Trigonal NaLa2FeO6 from first principles

The starting structure is that of LiLa2FeO6 (R-3), with Li replaced by Na.

The geometry is from PBEsol (VASP, 520 eV cutoff) under symmetry constraints. Single-point runs followed with the hybrid HSE06 (VASP) and LAK (VASP). Values from the machine-learned potential SevenNet-0 follow a separate relaxation.

Computing times, on virtual CPUs of a shared AMD EPYC server
Method | k-points | One run
PBEsol (VASP) | 6×6×6 | 2.7 min on 4 CPUs
LAK (VASP) | 6×6×6 | 5.7 min on 4 CPUs
HSE06 (VASP) | 3×3×3 | 18 min on 8 CPUs
SevenNet-0 | n/a | under 1 s on 1 CPU
One run is the wall time to compute the 10-atom cell from scratch, at fixed geometry with those k-points, plus any analysis of its bands, orbitals and charges, which differs between methods.

The spins were started parallel, and another order may lie lower.

The crystal is trigonal (R-3). Its primitive cell in extended XYZ format, in Å:
10
Lattice="-2.4733 -3.9221 2.838 -5.4364 0 0 -2.4733 -3.9221 -2.838" pbc="T T T"
O -5.41 -1.785 0.471
O -3.503 -4.309 1.356
O -3.995 -3.658 -1.827
O -4.973 -6.06 -0.471
O -6.88 -3.535 -1.356
O -6.388 -4.186 1.827
Na -5.192 -3.922 0
Fe 0 0 0
La -7.83 -5.916 0
La -2.553 -1.929 0

Na has 6 O at 2.20 Å; La has 6 O at 2.38 to 2.63 Å; Fe has 6 O at 1.85 Å.

Band gap (eV): PBEsol gives 0.72, HSE06 gives 2.55, LAK gives 1.50
Formation energy (eV/atom): PBEsol gives −2.503
Spin moment per atom (μB): PBEsol gives 0.30, HSE06 gives 0.30, LAK gives 0.30
Volume per atom (Å³): PBEsol gives 12.10, SevenNet-0 gives 12.90
Harmonic-mean electron mass (m_e): PBEsol gives 1.362, LAK gives 1.959

In PBEsol the valence edge is mainly O p; the conduction edge is mainly Fe d. In Quantum ESPRESSO, PBEsol gives a band gap of 0.81 eV.

At 0 K, SevenNet-0 finds almost no stiffness against one strain.